Relaxed structures: ZnMoF6

Sheets with different numbers of (010) layers were taken from layered ZnMoF6, stacked as in the bulk. Indices refer to the conventional cell of the ordered crystal (C2/m). Each sheet stands free in vacuum, and its atoms and in-plane lattice relaxed.

ZnMoF6 (C2/m), spin-polarized, relaxed in rVV10:
{"group": "C2/m", "cell": {"a": 5.142, "b": 8.237, "c": 5.142, "beta": 102.53}, "sites": [["F", "4i", 0.2467, 0.5, 0.2588], ["F", "8j", 0.241, 0.3479, 0.745], ["Mo", "2d", 0, 0.5, 0.5], ["Zn", "2a", 0, 0, 0]]}

A sheet of ZnMoF6 (C2/m), 1 layer, spin-polarized, relaxed in r2SCAN+rVV10:
8
Lattice="5.0616 -0.0275 0 -1.1253 4.935 0 0 0 15.5059" pbc="T T F"
F 1.006 1.254 6.516
F 2.931 3.654 6.516
Zn 0 0 7.753
F 3.48 1.241 7.753
Mo 1.968 2.454 7.753
F 0.456 3.666 7.753
F 1.006 1.254 8.99
F 2.931 3.654 8.99

A sheet of ZnMoF6 (C2/m), 1 layer, spin-polarized, relaxed in rVV10:
8
Lattice="5.1471 -0.0254 0 -1.1419 5.0191 0 0 0 15.5059" pbc="T T F"
F 1.028 1.282 6.497
F 2.977 3.711 6.497
Zn 0 0 7.753
F 3.533 1.269 7.753
Mo 2.003 2.497 7.753
F 0.473 3.724 7.753
F 1.028 1.282 9.009
F 2.977 3.711 9.009

A sheet of ZnMoF6 (C2/m), 2 layers, spin-polarized, relaxed in r2SCAN+rVV10:
16
Lattice="5.0595 -0.0127 0 -1.1105 4.9368 0 0 0 19.6248" pbc="T T F"
F 1.005 1.26 6.562
F 2.944 3.664 6.562
Zn 0 0 7.812
F 3.48 1.245 7.753
Mo 1.975 2.462 7.783
F 0.469 3.679 7.753
F 1.003 1.267 9.033
F 2.946 3.657 9.033
F 3.501 1.189 10.592
F 0.448 3.735 10.592
Mo 2.53 -0.006 11.841
Zn -0.555 2.468 11.812
F 1.025 1.211 11.872
F 2.924 3.713 11.872
F 3.499 1.195 13.063
F 0.45 3.729 13.063

A sheet of ZnMoF6 (C2/m), 2 layers, spin-polarized, relaxed in rVV10:
16
Lattice="5.1445 -0.0117 0 -1.1279 5.0194 0 0 0 19.6248" pbc="T T F"
F 1.026 1.289 6.505
F 2.991 3.719 6.505
F 3.53 1.27 7.718
Mo 2.008 2.504 7.747
F 0.486 3.738 7.718
Zn 0 0 7.776
F 1.022 1.297 9.014
F 2.994 3.711 9.014
F 3.558 1.201 10.611
F 0.458 3.806 10.611
Zn -0.564 2.51 11.849
Mo 2.572 -0.006 11.878
F 1.05 1.228 11.907
F 2.966 3.779 11.907
F 3.554 1.209 13.12
F 0.462 3.799 13.12
